Relaxed structures: LiScAs2O7

In LiScAs2O7, every Sc atom was replaced by Al, Fe or Ga. Each began in the structure of LiScAs2O7, and the atoms and the lattice relaxed within its symmetry.

LiAlAs2O7 (C2), relaxed in PBEsol (VASP):
{"group": "C2", "cell": {"a": 6.586, "b": 8.048, "c": 4.669, "beta": 104.1}, "sites": [["Al", "2a", 0, 0.6238, 0], ["As", "4c", 0.2166, 0.9658, 0.4053], ["Li", "2a", 0, 0.2481, 0], ["O", "2b", 0, 0.0618, 0.5], ["O", "4c", 0.1009, 0.4449, 0.2687], ["O", "4c", 0.1507, 0.776, 0.2662], ["O", "4c", 0.247, 0.6086, 0.8463]]}

LiGaAs2O7 (C2), relaxed in PBEsol (VASP):
{"group": "C2", "cell": {"a": 6.634, "b": 8.24, "c": 4.736, "beta": 103.91}, "sites": [["As", "4c", 0.2185, 0.965, 0.4059], ["Ga", "2a", 0, 0.6267, 0], ["Li", "2a", 0, 0.2502, 0], ["O", "2b", 0, 0.0518, 0.5], ["O", "4c", 0.1014, 0.4441, 0.2717], ["O", "4c", 0.1687, 0.7781, 0.2642], ["O", "4c", 0.249, 0.1106, 0.1639]]}

LiFeAs2O7 (C2), held on the lattice of LiScAs2O7, spin-polarized, relaxed in PBEsol (VASP):
{"group": "C2", "cell": {"a": 6.766, "b": 8.588, "c": 4.881, "beta": 103.94}, "sites": [["As", "4c", 0.2188, 0.9626, 0.4057], ["Fe", "2a", 0, 0.6304, 0], ["Li", "2a", 0, 0.2518, 0], ["O", "2b", 0, 0.0396, 0.5], ["O", "4c", 0.1053, 0.4481, 0.2772], ["O", "4c", 0.1687, 0.7847, 0.2495], ["O", "4c", 0.2495, 0.6058, 0.8251]]}
